Relaxed structures from a DFT study of Zn on C's site in C (Fd-3m)

They can include metastable forms and reference structures, such as a clean host or a free molecule. Learned potentials proposed many of the starting structures, and made any amorphous part.

A periodic cell (C127Zn, charge +1, atomic moments summing to 2.4 μB), relaxed in r2SCAN:
128
Lattice="7.1195 -7.1195 0 7.1195 0 7.1195 0 -7.1195 7.1195" pbc="T T T"
C 4.873 -3.982 1.339
C 3.136 -2.247 1.339
C 6.522 -5.628 1.491
C 1.493 -0.601 1.491
C 7.572 -8.477 2.247
C 5.759 -6.666 2.25
C 3.996 -4.892 2.226
C 2.224 -3.12 2.226
C 6.677 -7.562 3.122
C 4.872 -5.78 3.136
C 8.453 -5.786 3.123
C 3.113 -4.005 3.114
C 6.668 -3.981 3.136
C 1.336 -2.246 3.135
C 4.894 -2.223 3.113
C 3.136 -0.449 3.136
C 7.563 -10.234 4.004
C 5.784 -8.454 4.006
C 9.343 -8.456 4.009
C 4.003 -6.676 4.004
C 7.563 -6.673 4.009
C 2.224 -4.892 3.998
C 5.781 -4.893 4.011
C 4.004 -3.114 4.004
C 6.675 -9.343 4.895
C 4.896 -7.564 4.895
C 8.454 -7.564 4.897
C 3.136 -5.779 4.872
C 6.674 -5.784 4.898
C 10.234 -5.784 4.895
C 1.336 -3.982 4.872
C 4.894 -4.006 4.895
C 8.455 -4.006 4.895
C 3.113 -2.224 4.893
C 6.668 -2.247 4.871
C 4.872 -0.449 4.872
C 7.572 -11.99 5.76
C 5.784 -10.232 5.783
C 9.344 -10.228 5.781
C 4.005 -8.454 5.784
C 7.563 -8.453 5.784
C 11.115 -8.456 5.782
C 2.248 -6.668 5.759
C 5.784 -6.675 5.785
C 9.342 -6.673 5.785
C 4.009 -4.893 5.782
C 7.564 -4.895 5.785
C 5.781 -3.122 5.782
C 1.493 -5.627 6.517
C 6.522 -0.601 6.517
C 6.677 -11.116 6.675
C 4.896 -9.343 6.673
C 8.454 -9.34 6.674
C 3.123 -7.561 6.676
C 6.675 -7.564 6.674
C 10.231 -7.564 6.674
C 4.898 -5.784 6.673
C 8.454 -5.785 6.674
C 12.007 -5.786 6.676
C 3.136 -3.982 6.668
C 6.675 -4.008 6.673
C 10.233 -4.006 6.673
C 4.873 -2.246 6.669
C 8.453 -2.234 6.675
Zn 7.559 -13.793 7.564
C 5.759 -11.988 7.571
C 9.368 -11.989 7.559
C 4.003 -10.234 7.56
C 7.563 -10.229 7.564
C 11.123 -10.233 7.567
C 2.248 -8.478 7.568
C 5.784 -8.453 7.563
C 9.342 -8.453 7.564
C 12.879 -8.479 7.556
C 4.009 -6.674 7.564
C 7.563 -6.674 7.564
C 11.12 -6.674 7.564
C 5.784 -4.895 7.564
C 9.342 -4.895 7.564
C 7.563 -3.119 7.563
C 8.453 -11.114 8.452
C 6.675 -9.34 8.454
C 10.233 -9.342 8.454
C 4.898 -7.564 8.454
C 8.454 -7.564 8.453
C 12.007 -7.562 8.451
C 3.123 -5.786 8.451
C 6.675 -5.785 8.453
C 10.231 -5.784 8.453
C 4.896 -4.005 8.453
C 8.454 -4.008 8.454
C 6.677 -2.233 8.452
C 11.125 -12.014 9.343
C 5.781 -10.226 9.345
C 9.345 -10.232 9.344
C 12.903 -10.235 9.344
C 4.009 -8.455 9.345
C 7.564 -8.453 9.342
C 11.122 -8.454 9.344
C 5.784 -6.673 9.342
C 9.342 -6.675 9.342
C 7.563 -4.895 9.342
C 9.368 -13.799 9.368
C 7.559 -11.986 9.371
C 10.235 -11.124 10.233
C 8.456 -9.343 10.232
C 12.016 -9.343 10.233
C 6.674 -7.564 10.229
C 10.234 -7.564 10.232
C 4.896 -5.784 10.232
C 8.454 -5.784 10.23
C 6.675 -4.005 10.232
C 11.123 -13.791 11.123
C 9.344 -12.013 11.125
C 12.903 -12.014 11.121
C 7.569 -10.234 11.123
C 11.124 -10.234 11.123
C 5.781 -8.455 11.116
C 9.344 -8.454 11.121
C 7.563 -6.675 11.118
C 12.016 -11.124 12.013
C 10.235 -9.343 12.013
C 8.453 -7.562 12.004
C 6.677 -5.786 12.005
C 12.878 -13.802 12.877
C 11.122 -12.014 12.903
C 9.344 -10.236 12.902
C 7.559 -8.482 12.875

A periodic cell (C127Zn, charge +3, atomic moments summing to 0.8 μB), relaxed in r2SCAN:
128
Lattice="7.1195 -7.1195 0 7.1195 0 7.1195 0 -7.1195 7.1195" pbc="T T T"
C 4.87 -3.98 1.352
C 3.135 -2.249 1.352
C 6.514 -5.618 1.506
C 1.487 -0.62 1.515
C 5.774 -6.674 2.244
C 4.001 -4.894 2.227
C 2.225 -3.122 2.228
C 7.569 -8.482 2.255
C 6.678 -7.564 3.133
C 4.87 -5.77 3.141
C 8.453 -5.787 3.133
C 3.112 -4.004 3.115
C 6.654 -3.979 3.141
C 1.341 -2.254 3.145
C 4.892 -2.224 3.114
C 3.135 -0.46 3.141
C 7.56 -10.234 4.005
C 5.783 -8.456 4.01
C 9.345 -8.456 4.013
C 4.005 -6.682 4.004
C 7.564 -6.675 4.014
C 2.226 -4.892 3.997
C 5.784 -4.894 4.013
C 4.007 -3.115 4.005
C 6.674 -9.342 4.898
C 4.895 -7.564 4.898
C 8.454 -7.564 4.903
C 3.135 -5.769 4.869
C 6.674 -5.785 4.903
C 10.233 -5.785 4.898
C 1.341 -3.975 4.865
C 4.892 -4.005 4.895
C 8.455 -4.007 4.898
C 3.112 -2.225 4.894
C 6.654 -2.25 4.868
C 4.87 -0.46 4.869
C 7.57 -11.986 5.755
C 5.783 -10.231 5.783
C 9.345 -10.227 5.782
C 4.005 -8.454 5.785
C 7.564 -8.453 5.787
C 11.12 -8.455 5.783
C 2.242 -6.674 5.762
C 5.785 -6.675 5.787
C 9.345 -6.674 5.787
C 4.011 -4.893 5.783
C 7.565 -4.896 5.787
C 5.785 -3.122 5.784
C 1.487 -5.609 6.495
C 6.514 -0.611 6.503
C 6.678 -11.11 6.674
C 4.895 -9.341 6.675
C 8.454 -9.338 6.675
C 3.121 -7.56 6.678
C 6.673 -7.563 6.676
C 10.229 -7.564 6.675
C 4.897 -5.784 6.675
C 8.453 -5.786 6.676
C 12.004 -5.788 6.677
C 3.135 -3.98 6.657
C 6.674 -4.011 6.676
C 10.233 -4.008 6.675
C 4.87 -2.249 6.657
C 8.452 -2.24 6.677
Zn 7.579 -13.794 7.564
C 5.777 -11.999 7.562
C 9.359 -11.995 7.565
C 4.006 -10.235 7.555
C 7.564 -10.227 7.564
C 11.125 -10.232 7.574
C 2.24 -8.473 7.564
C 5.785 -8.453 7.564
C 9.345 -8.453 7.564
C 12.896 -8.469 7.567
C 4.009 -6.674 7.564
C 7.565 -6.674 7.565
C 11.123 -6.674 7.564
C 5.785 -4.896 7.565
C 9.345 -4.896 7.565
C 7.564 -3.122 7.565
C 8.452 -11.109 8.451
C 6.674 -9.338 8.453
C 10.233 -9.341 8.454
C 4.896 -7.564 8.454
C 8.453 -7.563 8.453
C 12.004 -7.56 8.452
C 3.121 -5.789 8.451
C 6.673 -5.786 8.453
C 10.229 -5.785 8.454
C 4.895 -4.007 8.454
C 8.454 -4.011 8.454
C 6.679 -2.239 8.455
C 11.125 -12.013 9.344
C 5.785 -10.226 9.345
C 9.347 -10.231 9.345
C 12.903 -10.237 9.346
C 4.011 -8.455 9.346
C 7.565 -8.453 9.342
C 11.125 -8.455 9.345
C 5.785 -6.674 9.342
C 9.345 -6.674 9.342
C 7.564 -4.896 9.342
C 9.361 -13.794 9.367
C 7.573 -11.995 9.365
C 10.233 -11.125 10.234
C 8.456 -9.341 10.231
C 12.015 -9.344 10.235
C 6.674 -7.564 10.226
C 10.233 -7.564 10.231
C 4.895 -5.785 10.23
C 8.454 -5.784 10.226
C 6.674 -4.006 10.232
C 11.125 -13.786 11.125
C 9.347 -12.012 11.129
C 12.902 -12.012 11.119
C 7.58 -10.234 11.124
C 11.124 -10.234 11.124
C 5.785 -8.455 11.116
C 9.347 -8.456 11.12
C 7.564 -6.674 11.115
C 12.015 -11.124 12.014
C 10.234 -9.343 12.015
C 8.453 -7.561 11.997
C 6.678 -5.784 11.997
C 12.893 -13.794 12.884
C 11.124 -12.013 12.903
C 9.347 -10.237 12.903
C 7.573 -8.473 12.883

A periodic cell (C279Zn, charge -2), relaxed in r2SCAN:
280
Lattice="0 -7.1195 10.6792 -7.1195 -10.6792 0 10.6792 0 -7.1195" pbc="T T T"
Zn 4.005 -10.234 -6.675
C 9.315 -1.366 -6.705
C 4.89 -7.562 -5.788
C 6.675 -5.782 -5.785
C 8.452 -4.006 -5.784
C 8.454 -0.443 -5.789
C 2.971 -9.201 -5.642
C 2.194 -10.204 -4.865
C 3.973 -8.423 -4.866
C 5.78 -6.674 -4.898
C 7.564 -4.894 -4.895
C 5.783 -3.114 -4.895
C 9.348 -3.113 -4.897
C 7.566 -1.332 -4.899
C 3.117 -11.12 -4.004
C 1.303 -9.348 -3.974
C 4.889 -9.345 -4.006
C 6.669 -7.566 -4.008
C 3.117 -7.532 -3.975
C 4.893 -5.779 -4.002
C 6.675 -4.002 -4.005
C 4.894 -2.225 -4.003
C 8.457 -2.222 -4.008
C 6.673 -0.445 -4.003
C 2.227 -12.01 -3.116
C 0.427 -10.23 -3.096
C 4.003 -10.232 -3.117
C 5.778 -8.456 -3.118
C 2.217 -8.447 -3.103
C 0.444 -6.672 -3.114
C 3.998 -6.655 -3.098
C 7.561 -6.676 -3.118
C 2.224 -4.89 -3.11
C 5.784 -4.891 -3.115
C 4.003 -3.111 -3.112
C 7.567 -3.112 -3.117
C 5.785 -1.335 -3.114
C 3.114 -12.906 -2.224
C -2.223 -11.124 -2.225
C 1.331 -11.123 -2.222
C 4.894 -11.121 -2.227
C -0.455 -9.344 -2.214
C 3.111 -9.342 -2.223
C 1.332 -7.56 -2.218
C 4.889 -7.56 -2.226
C -0.443 -5.782 -2.224
C 3.115 -5.772 -2.214
C 6.672 -5.784 -2.228
C 1.336 -4.004 -2.224
C 4.895 -4.001 -2.223
C 8.454 -4.004 -2.227
C 3.113 -2.221 -2.22
C 6.676 -2.225 -2.226
C 2.225 -13.795 -1.336
C 0.445 -12.014 -1.333
C 4.005 -12.008 -1.34
C -1.34 -10.232 -1.328
C 2.222 -10.232 -1.334
C 5.783 -10.233 -1.337
C 0.441 -8.451 -1.329
C 4.001 -8.453 -1.336
C 7.56 -8.455 -1.339
C -3.104 -8.447 -1.339
C -1.331 -6.67 -1.334
C 2.223 -6.67 -1.33
C 5.777 -6.675 -1.341
C 0.446 -4.893 -1.333
C 4.004 -4.888 -1.328
C 7.565 -4.895 -1.338
C 2.223 -3.111 -1.329
C 5.787 -3.114 -1.334
C 4.004 -1.331 -1.33
C 4.893 -12.894 -0.456
C 6.663 -7.563 -0.457
C 8.452 -5.786 -0.45
C 3.115 -14.683 -0.448
C 1.334 -12.906 -0.444
C -4.003 -11.12 -0.44
C -0.445 -11.124 -0.443
C 3.111 -11.123 -0.447
C -2.226 -9.342 -0.441
C 1.332 -9.342 -0.443
C 4.891 -9.343 -0.447
C -0.445 -7.561 -0.441
C 3.113 -7.563 -0.444
C -3.975 -7.532 -0.44
C -2.215 -5.773 -0.444
C 1.336 -5.782 -0.441
C 4.894 -5.784 -0.445
C -0.442 -4.003 -0.444
C 3.119 -4.003 -0.44
C 6.677 -4.006 -0.445
C 1.333 -2.223 -0.44
C 4.899 -2.227 -0.443
C 0.448 -13.797 0.447
C 4.008 -13.776 0.426
C -1.333 -12.015 0.447
C 2.223 -12.013 0.445
C 5.784 -12.01 0.44
C -3.116 -10.233 0.448
C 0.444 -10.232 0.446
C 4.002 -10.234 0.442
C -1.335 -8.452 0.447
C 2.224 -8.453 0.446
C 5.779 -8.456 0.44
C -4.866 -8.423 0.415
C -3.097 -6.655 0.441
C 0.445 -6.672 0.448
C 4.004 -6.675 0.446
C 7.548 -6.681 0.425
C -1.329 -4.889 0.445
C 2.226 -4.894 0.449
C 5.79 -4.901 0.446
C 9.348 -4.899 0.445
C 0.448 -3.113 0.447
C 4.024 -3.131 0.452
C 2.256 -1.363 0.477
C 1.338 -14.688 1.336
C -3.973 -12.933 1.333
C -0.443 -12.906 1.335
C 3.113 -12.901 1.331
C -2.222 -11.125 1.337
C 1.333 -11.122 1.334
C 4.89 -11.124 1.332
C -4.005 -9.346 1.333
C -0.445 -9.342 1.337
C 3.114 -9.344 1.334
C 6.667 -9.347 1.331
C -2.223 -7.56 1.336
C 1.335 -7.563 1.336
C 4.893 -7.566 1.333
C 8.424 -7.562 1.302
C -0.444 -5.783 1.338
C 3.116 -5.785 1.336
C 6.676 -5.79 1.331
C 10.237 -5.789 1.333
C 1.337 -4.006 1.339
C 4.906 -4.016 1.334
C -0.441 -2.225 1.333
C -5.642 -11.267 1.48
C 4.034 -15.544 2.194
C -1.331 -13.798 2.226
C 2.227 -13.796 2.226
C -3.103 -12.019 2.232
C 0.445 -12.013 2.224
C 4.002 -12.014 2.222
C -1.334 -10.233 2.226
C 2.224 -10.233 2.224
C 5.779 -10.238 2.221
C -3.117 -8.456 2.223
C 0.446 -8.453 2.226
C 4.004 -8.455 2.224
C 7.553 -8.462 2.217
C -1.334 -6.674 2.226
C 2.226 -6.675 2.226
C 5.785 -6.678 2.223
C 9.316 -6.706 2.193
C 0.447 -4.896 2.227
C 4.009 -4.9 2.226
C 7.568 -4.901 2.226
C 2.233 -3.126 2.233
C -6.645 -12.044 2.256
C -4.866 -10.263 2.255
C 1.336 -16.469 3.116
C -0.445 -14.684 3.113
C 3.116 -14.684 3.116
C -5.788 -12.935 3.146
C -2.219 -12.906 3.116
C 1.332 -12.901 3.113
C 4.891 -12.904 3.113
C -3.975 -11.119 3.145
C -0.445 -11.122 3.114
C 3.113 -11.124 3.112
C 6.663 -11.134 3.115
C 8.423 -9.376 3.118
C -2.222 -9.343 3.117
C 1.335 -9.344 3.115
C 4.893 -9.346 3.113
C -0.444 -7.563 3.116
C 3.115 -7.565 3.115
C 6.673 -7.568 3.112
C -2.227 -5.785 3.115
C 1.337 -5.786 3.117
C 4.897 -5.788 3.114
C -0.445 -4.008 3.118
C 3.118 -4.012 3.118
C -1.333 -15.576 4.003
C 2.195 -15.545 4.033
C -3.112 -13.795 4.005
C 0.428 -13.779 4.006
C 4.002 -13.795 4.003
C -4.889 -12.019 4.015
C -1.336 -12.01 4.007
C 2.224 -12.013 4.003
C 5.777 -12.018 4.003
C 7.546 -10.252 4
C -3.099 -10.236 4.021
C 0.445 -10.234 4.004
C 4.003 -10.235 4.003
C -1.334 -8.454 4.004
C 2.226 -8.456 4.004
C 5.783 -8.457 4.003
C 0.447 -6.676 4.006
C 4.007 -6.677 4.005
C 7.566 -6.676 4.002
C -1.335 -4.896 4.004
C 2.228 -4.9 4.009
C 0.449 -3.133 4.023
C -0.443 -16.464 4.892
C -2.223 -14.685 4.892
C 1.304 -14.654 4.889
C -4.002 -12.905 4.898
C -0.453 -12.896 4.891
C 3.112 -12.901 4.895
C -2.218 -11.121 4.902
C 1.335 -11.124 4.893
C 4.892 -11.124 4.895
C -4.006 -9.343 4.894
C -0.444 -9.344 4.894
C 3.116 -9.346 4.893
C 6.671 -9.347 4.894
C -2.227 -7.564 4.892
C 1.337 -7.566 4.894
C 4.896 -7.567 4.894
C -0.446 -5.786 4.895
C 3.118 -5.788 4.895
C 1.335 -4.016 4.905
C -3.11 -15.574 5.78
C 0.434 -15.568 5.789
C -4.891 -13.794 5.784
C -1.338 -13.792 5.785
C 2.218 -13.782 5.79
C -3.113 -12.014 5.788
C 0.442 -12.015 5.781
C 4.002 -12.012 5.785
C -1.331 -10.237 5.786
C 2.225 -10.234 5.784
C 0.446 -8.455 5.783
C 4.005 -8.456 5.784
C -1.335 -6.677 5.782
C 2.227 -6.677 5.785
C 5.79 -6.674 5.779
C 0.447 -4.901 5.789
C -2.214 -16.465 6.665
C -4.002 -14.684 6.67
C -0.449 -14.681 6.676
C -2.226 -12.905 6.675
C 1.333 -12.898 6.676
C -4.006 -11.122 6.672
C -0.442 -11.132 6.667
C 3.114 -11.122 6.676
C -2.227 -9.345 6.668
C 1.336 -9.347 6.672
C -0.446 -7.567 6.671
C 3.119 -7.565 6.672
C 1.337 -5.788 6.675
C -3.096 -17.35 7.547
C 0.443 -10.251 7.549
C -4.888 -15.57 7.554
C -1.335 -15.571 7.565
C -3.114 -13.793 7.564
C -1.335 -12.017 7.562
C -3.116 -10.235 7.562
C -1.34 -8.461 7.552
C 2.223 -8.452 7.566
C 0.446 -6.677 7.565
C -3.973 -16.468 8.425
C -5.789 -14.654 8.422
C -0.44 -9.374 8.424
C -2.22 -14.68 8.454
C -4.005 -12.899 8.451
C -2.226 -11.128 8.451
C 1.333 -7.562 8.454
C -4.864 -17.324 9.316
C -4.891 -13.783 9.337
C -3.115 -12.014 9.341
C -1.34 -10.245 9.338
C 0.416 -8.484 9.315
C -5.641 -16.32 10.091
C -0.588 -7.708 10.091

A periodic cell (C279Zn, atomic moments summing to 1.6 μB), relaxed in r2SCAN:
280
Lattice="0 -7.1195 10.6792 -7.1195 -10.6792 0 10.6792 0 -7.1195" pbc="T T T"
C 9.326 -1.356 -6.682
C 4.892 -7.559 -5.791
C 6.675 -5.782 -5.786
C 8.453 -4.007 -5.783
C 8.45 -0.443 -5.785
C 2.963 -9.207 -5.625
C 2.198 -10.226 -4.859
C 3.995 -8.432 -4.867
C 5.782 -6.674 -4.897
C 7.564 -4.896 -4.894
C 5.784 -3.115 -4.894
C 9.346 -3.118 -4.893
C 7.565 -1.336 -4.894
C 3.117 -11.13 -3.987
C 1.306 -9.343 -3.971
C 4.894 -9.348 -3.993
C 6.671 -7.566 -4.007
C 3.111 -7.538 -3.976
C 4.894 -5.781 -4.004
C 6.675 -4.004 -4.005
C 4.894 -2.225 -4.004
C 8.456 -2.225 -4.004
C 6.674 -0.446 -4.002
C 2.224 -12.016 -3.108
C 0.431 -10.234 -3.098
C 4.004 -10.234 -3.107
C 5.783 -8.455 -3.112
C 2.219 -8.449 -3.101
C 0.446 -6.672 -3.113
C 4.003 -6.661 -3.102
C 7.562 -6.676 -3.118
C 2.226 -4.891 -3.111
C 5.784 -4.892 -3.116
C 4.005 -3.113 -3.113
C 7.564 -3.115 -3.115
C 5.785 -1.336 -3.114
C 3.114 -12.908 -2.22
C -2.223 -11.123 -2.226
C 1.331 -11.125 -2.218
C 4.897 -11.123 -2.221
C -0.452 -9.343 -2.215
C 3.112 -9.342 -2.218
C 1.332 -7.56 -2.216
C 4.892 -7.561 -2.223
C -0.442 -5.783 -2.223
C 3.115 -5.777 -2.216
C 6.672 -5.784 -2.228
C 1.337 -4.005 -2.224
C 4.895 -4.003 -2.223
C 8.454 -4.005 -2.227
C 3.114 -2.222 -2.222
C 6.675 -2.225 -2.224
C 2.223 -13.795 -1.335
C 0.444 -12.015 -1.331
C 4.005 -12.009 -1.338
C -1.338 -10.234 -1.33
C 2.222 -10.233 -1.331
C 5.785 -10.233 -1.333
C 0.442 -8.453 -1.329
C 4.003 -8.453 -1.332
C 7.563 -8.454 -1.339
C -3.104 -8.448 -1.342
C -1.33 -6.671 -1.335
C 2.224 -6.671 -1.329
C 5.78 -6.674 -1.338
C 0.448 -4.894 -1.333
C 4.005 -4.89 -1.33
C 7.564 -4.894 -1.339
C 2.225 -3.113 -1.331
C 5.786 -3.114 -1.334
C 4.003 -1.332 -1.332
C 3.115 -14.681 -0.451
C 4.896 -12.892 -0.457
C 6.667 -7.564 -0.454
C 8.452 -5.784 -0.452
C 1.334 -12.905 -0.444
C -4.006 -11.117 -0.441
C -0.446 -11.124 -0.442
C 3.113 -11.122 -0.445
C -2.225 -9.342 -0.444
C 1.333 -9.343 -0.441
C 4.893 -9.343 -0.445
C -0.445 -7.562 -0.442
C 3.114 -7.563 -0.442
C -3.98 -7.536 -0.45
C -2.217 -5.776 -0.445
C 1.336 -5.783 -0.441
C 4.895 -5.784 -0.444
C -0.442 -4.005 -0.444
C 3.118 -4.005 -0.44
C 6.676 -4.006 -0.446
C 1.335 -2.229 -0.437
C 4.897 -2.225 -0.443
C 0.446 -13.795 0.445
C 4.008 -13.772 0.421
C -1.334 -12.015 0.447
C 2.223 -12.012 0.445
C 5.786 -12.009 0.441
Zn -6.625 -10.233 0.444
C -3.115 -10.234 0.447
C 0.444 -10.233 0.447
C 4.003 -10.233 0.444
C -1.335 -8.453 0.447
C 2.225 -8.454 0.447
C 5.782 -8.455 0.442
C -4.873 -8.426 0.419
C -3.102 -6.66 0.442
C 0.445 -6.674 0.448
C 4.005 -6.675 0.446
C 7.553 -6.676 0.428
C -1.331 -4.892 0.446
C 2.227 -4.896 0.449
C 5.789 -4.899 0.445
C 9.345 -4.894 0.438
C 0.448 -3.118 0.449
C 4.019 -3.127 0.451
C 2.246 -1.361 0.471
C 1.337 -14.685 1.333
C -3.979 -12.931 1.341
C -0.443 -12.905 1.336
C 3.115 -12.899 1.329
C -2.222 -11.125 1.338
C 1.334 -11.122 1.334
C 4.894 -11.122 1.332
C -4.007 -9.349 1.331
C -0.445 -9.343 1.336
C 3.115 -9.344 1.335
C 6.67 -9.347 1.331
C -2.224 -7.563 1.335
C 1.335 -7.564 1.336
C 4.894 -7.565 1.334
C 8.428 -7.567 1.302
C -0.444 -5.785 1.337
C 3.117 -5.786 1.337
C 6.676 -5.788 1.332
C 10.239 -5.779 1.318
C 1.338 -4.009 1.34
C 4.903 -4.013 1.336
C -0.438 -2.234 1.342
C -5.663 -11.283 1.514
C 4.029 -15.526 2.169
C -1.33 -13.798 2.225
C 2.226 -13.792 2.223
C -3.103 -12.019 2.233
C 0.446 -12.013 2.224
C 4.004 -12.012 2.222
C -1.334 -10.234 2.226
C 2.225 -10.234 2.224
C 5.782 -10.236 2.223
C -3.118 -8.457 2.223
C 0.446 -8.454 2.226
C 4.005 -8.455 2.224
C 7.556 -8.459 2.218
C -1.335 -6.676 2.225
C 2.227 -6.676 2.226
C 5.786 -6.677 2.223
C 9.321 -6.684 2.191
C 0.447 -4.898 2.228
C 4.01 -4.9 2.227
C 7.567 -4.897 2.224
C 2.232 -3.13 2.237
C -6.653 -12.062 2.281
C -4.868 -10.257 2.265
C 1.333 -16.468 3.113
C -0.443 -14.684 3.114
C 3.122 -14.677 3.108
C -2.217 -12.907 3.118
C 1.335 -12.901 3.113
C 4.895 -12.9 3.11
C -3.976 -11.127 3.148
C -0.444 -11.124 3.114
C 3.115 -11.123 3.113
C 6.669 -11.129 3.113
C 8.431 -9.369 3.111
C -2.223 -9.344 3.116
C 1.336 -9.344 3.114
C 4.894 -9.345 3.113
C -0.444 -7.564 3.115
C 3.116 -7.566 3.115
C 6.673 -7.567 3.112
C -2.226 -5.786 3.114
C 1.337 -5.788 3.117
C 4.898 -5.788 3.115
C -0.444 -4.011 3.12
C 3.121 -4.014 3.119
C -5.785 -12.945 3.159
C -1.332 -15.575 4.003
C 2.208 -15.555 4.012
C -3.11 -13.796 4.006
C 0.437 -13.785 4.004
C 4.004 -13.79 4.001
C -4.887 -12.023 4.021
C -1.333 -12.013 4.007
C 2.225 -12.012 4.003
C 5.782 -12.015 4.003
C -3.1 -10.236 4.02
C 0.446 -10.234 4.003
C 4.005 -10.235 4.003
C 7.554 -10.246 4.004
C -1.334 -8.454 4.003
C 2.227 -8.456 4.003
C 5.785 -8.457 4.003
C 0.446 -6.677 4.004
C 4.008 -6.677 4.004
C 7.565 -6.676 4.003
C -1.336 -4.898 4.004
C 2.229 -4.901 4.008
C 0.448 -3.138 4.028
C -0.443 -16.464 4.893
C -2.221 -14.685 4.893
C 1.314 -14.661 4.898
C -3.998 -12.907 4.901
C -0.447 -12.901 4.893
C 3.114 -12.9 4.894
C -2.216 -11.124 4.902
C 1.336 -11.124 4.893
C 4.894 -11.124 4.894
C -4.003 -9.344 4.897
C -0.443 -9.345 4.893
C 3.117 -9.345 4.893
C 6.673 -9.347 4.895
C -2.226 -7.565 4.891
C 1.337 -7.566 4.893
C 4.898 -7.566 4.893
C -0.445 -5.787 4.893
C 3.119 -5.788 4.894
C 1.337 -4.018 4.906
C -3.108 -15.574 5.779
C 0.438 -15.57 5.79
C -4.89 -13.794 5.784
C -1.334 -13.793 5.784
C 2.223 -13.784 5.789
C -3.11 -12.015 5.788
C 0.445 -12.015 5.782
C 4.004 -12.012 5.785
C -1.33 -10.237 5.785
C 2.227 -10.234 5.782
C 0.447 -8.456 5.781
C 4.007 -8.456 5.782
C -1.336 -6.676 5.78
C 2.229 -6.677 5.782
C 5.79 -6.675 5.78
C 0.446 -4.901 5.786
C -2.214 -16.464 6.665
C -3.998 -14.682 6.667
C -0.447 -14.68 6.677
C -2.222 -12.904 6.675
C 1.335 -12.898 6.678
C -4.003 -11.122 6.673
C -0.441 -11.129 6.669
C 3.115 -11.122 6.676
C -2.226 -9.346 6.667
C 1.337 -9.346 6.67
C -0.445 -7.566 6.667
C 3.12 -7.565 6.669
C 1.339 -5.786 6.669
C -3.097 -17.352 7.546
C -4.886 -15.566 7.547
C -1.333 -15.572 7.565
C -3.112 -13.793 7.563
C -1.332 -12.016 7.563
C -3.114 -10.234 7.562
C 0.448 -10.245 7.553
C -1.338 -8.459 7.551
C 2.227 -8.454 7.561
C 0.446 -6.675 7.556
C -3.973 -16.462 8.419
C -5.785 -14.643 8.41
C -4.001 -12.897 8.449
C -0.447 -9.37 8.426
C 1.338 -7.56 8.442
C -2.219 -14.68 8.453
C -2.225 -11.127 8.451
C -4.864 -17.329 9.302
C -4.89 -13.78 9.333
C -3.113 -12.012 9.342
C -1.337 -10.243 9.34
C 0.437 -8.476 9.317
C -5.661 -16.307 10.056
C -0.596 -7.706 10.077
